Relaxed structures: Sc2GaAlO6

A uniaxial stress strained Sc2GaAlO6 along [11-20]. Positive strain is tensile. The atoms and the rest of the lattice relaxed, so that the only stress is the imposed one.

Sc2GaAlO6 (P-6m2), -2.4% uniaxial strain along [11-20], relaxed in PBEsol (Quantum ESPRESSO):
{"group": "Amm2", "cell": {"a": 11.698, "b": 3.176, "c": 5.683}, "sites": [["Al", "2a", 0, 0, 0.6643], ["Ga", "2b", 0.5, 0, 0.3356], ["O", "2a", 0, 0, 0.994], ["O", "2b", 0.5, 0, 0.0068], ["O", "4c", 0.1595, 0, 0.6683], ["O", "4c", 0.3311, 0, 0.3318], ["Sc", "4c", 0.2449, 0, 0.9997]]}

Sc2GaAlO6 (P-6m2), -1.2% uniaxial strain along [11-20], relaxed in PBEsol (Quantum ESPRESSO):
{"group": "Amm2", "cell": {"a": 11.651, "b": 3.215, "c": 5.659}, "sites": [["Al", "2a", 0, 0, 0.6654], ["Ga", "2b", 0.5, 0, 0.3345], ["O", "2a", 0, 0, 0.9969], ["O", "2b", 0.5, 0, 0.0035], ["O", "4c", 0.1597, 0, 0.6674], ["O", "4c", 0.3309, 0, 0.3326], ["Sc", "4c", 0.2449, 0, 0.9998]]}

Sc2GaAlO6 (P-6m2), +1.2% uniaxial strain along [11-20], relaxed in PBEsol (Quantum ESPRESSO):
{"group": "Amm2", "cell": {"a": 11.562, "b": 3.293, "c": 5.613}, "sites": [["Al", "2a", 0, 0, 0.3319], ["Ga", "2b", 0.5, 0, 0.668], ["O", "2a", 0, 0, 0.9968], ["O", "2b", 0.5, 0, 0.0036], ["O", "4c", 0.1603, 0, 0.3341], ["O", "4c", 0.3304, 0, 0.6659], ["Sc", "4c", 0.245, 0, 0.9998]]}

Sc2GaAlO6 (P-6m2), +2.4% uniaxial strain along [11-20], relaxed in PBEsol (Quantum ESPRESSO):
{"group": "Amm2", "cell": {"a": 11.518, "b": 3.332, "c": 5.591}, "sites": [["Al", "2a", 0, 0, 0.3304], ["Ga", "2b", 0.5, 0, 0.6695], ["O", "2a", 0, 0, 0.9935], ["O", "2b", 0.5, 0, 0.0074], ["O", "4c", 0.1605, 0, 0.3348], ["O", "4c", 0.3301, 0, 0.6651], ["Sc", "4c", 0.2449, 0, 0.9997]]}

Sc2GaAlO6 (P-6m2), +2.4% uniaxial strain along [11-20], other dimensions held, relaxed in PBEsol (Quantum ESPRESSO):
{"group": "Amm2", "cell": {"a": 11.608, "b": 3.332, "c": 5.637}, "sites": [["Al", "2a", 0, 0, 0.331], ["Ga", "2b", 0.5, 0, 0.6688], ["O", "2a", 0, 0, 0.9952], ["O", "2b", 0.5, 0, 0.0055], ["O", "4c", 0.1603, 0, 0.3343], ["O", "4c", 0.3301, 0, 0.6657], ["Sc", "4c", 0.2449, 0, 0.9997]]}
